Relaxed structures: CoPtNi

Superlattices of CoPtNi and CoPdNi were built with (0001) interfaces. Each has n planes of Pt and then n of Pd, and n was varied. Each stands free: its atoms and lattice relaxed, so the two kinds of layer share one in-plane lattice. The two pure crystals are given unstrained, in the same structure.

Co2PdPtNi2 (P3m1), 2 + 2 superlattice, spin-polarized, relaxed in PBEsol (VASP):
{"group": "P3m1", "cell": {"a": 2.607, "c": 24.775}, "sites": [["Co", "1c", "2/3", "1/3", 0.1703], ["Co", "1c", "2/3", "1/3", 0.4192], ["Co", "1c", "2/3", "1/3", 0.6701], ["Co", "1c", "2/3", "1/3", 0.9212], ["Ni", "1b", "1/3", "2/3", 0.2461], ["Ni", "1b", "1/3", "2/3", 0.4952], ["Ni", "1b", "1/3", "2/3", 0.7462], ["Ni", "1b", "1/3", "2/3", 0.9972], ["Pd", "1a", 0, 0, 0.0841], ["Pd", "1a", 0, 0, 0.333], ["Pt", "1a", 0, 0, 0.5831], ["Pt", "1a", 0, 0, 0.8342]]}
